Relaxed structures: AgCuAl2

In AgCuAl2, every Ag atom was replaced by Ni, Ir or Pt. Each began in the structure of AgCuAl2, and the atoms and the lattice relaxed within its symmetry.

AgCuAl2 (P-6m2), relaxed in LDA (GPAW):
{"group": "P-6m2", "cell": {"a": 2.827, "c": 8.287}, "sites": [["Ag", "1f", "2/3", "1/3", 0.5], ["Al", "2g", 0, 0, 0.2324], ["Cu", "1e", "2/3", "1/3", 0]]}

AgCuAl2 (P-6m2), relaxed in vdW-DF-C09 (SIESTA):
{"group": "P-6m2", "cell": {"a": 2.858, "c": 8.479}, "sites": [["Ag", "1f", "2/3", "1/3", 0.5], ["Al", "2g", 0, 0, 0.2329], ["Cu", "1e", "2/3", "1/3", 0]]}

NiCuAl2 (P-6m2), relaxed in PBEsol (VASP):
{"group": "P-6m2", "cell": {"a": 2.749, "c": 7.784}, "sites": [["Al", "2g", 0, 0, 0.2612], ["Cu", "1e", "2/3", "1/3", 0], ["Ni", "1f", "2/3", "1/3", 0.5]]}

NiCuAl2 (P-6m2), relaxed in LDA (GPAW):
{"group": "P-6m2", "cell": {"a": 2.725, "c": 7.686}, "sites": [["Al", "2g", 0, 0, 0.2611], ["Cu", "1e", "2/3", "1/3", 0], ["Ni", "1f", "2/3", "1/3", 0.5]]}

IrCuAl2 (P-6m2), relaxed in LDA (GPAW):
{"group": "P-6m2", "cell": {"a": 2.814, "c": 7.853}, "sites": [["Al", "2g", 0, 0, 0.2486], ["Cu", "1e", "2/3", "1/3", 0], ["Ir", "1f", "2/3", "1/3", 0.5]]}

PtCuAl2 (P-6m2), relaxed in LDA (GPAW):
{"group": "P-6m2", "cell": {"a": 2.863, "c": 7.822}, "sites": [["Al", "2g", 0, 0, 0.2445], ["Cu", "1e", "2/3", "1/3", 0], ["Pt", "1f", "2/3", "1/3", 0.5]]}

PtCuAl2 (P-6m2), relaxed in vdW-DF-C09 (SIESTA):
{"group": "P-6m2", "cell": {"a": 2.884, "c": 7.988}, "sites": [["Al", "2g", 0, 0, 0.2454], ["Cu", "1e", "2/3", "1/3", 0], ["Pt", "1f", "2/3", "1/3", 0.5]]}

IrCuAl2 (P-6m2), held on the lattice of AgCuAl2, relaxed in PBEsol (VASP):
{"group": "P-6m2", "cell": {"a": 2.849, "c": 8.396}, "sites": [["Al", "2g", 0, 0, 0.2565], ["Cu", "1e", "2/3", "1/3", 0], ["Ir", "1f", "2/3", "1/3", 0.5]]}

IrCuAl2 (P-6m2), held on the lattice of AgCuAl2, relaxed in LDA (GPAW):
{"group": "P-6m2", "cell": {"a": 2.827, "c": 8.287}, "sites": [["Al", "2g", 0, 0, 0.2547], ["Cu", "1e", "2/3", "1/3", 0], ["Ir", "1f", "2/3", "1/3", 0.5]]}
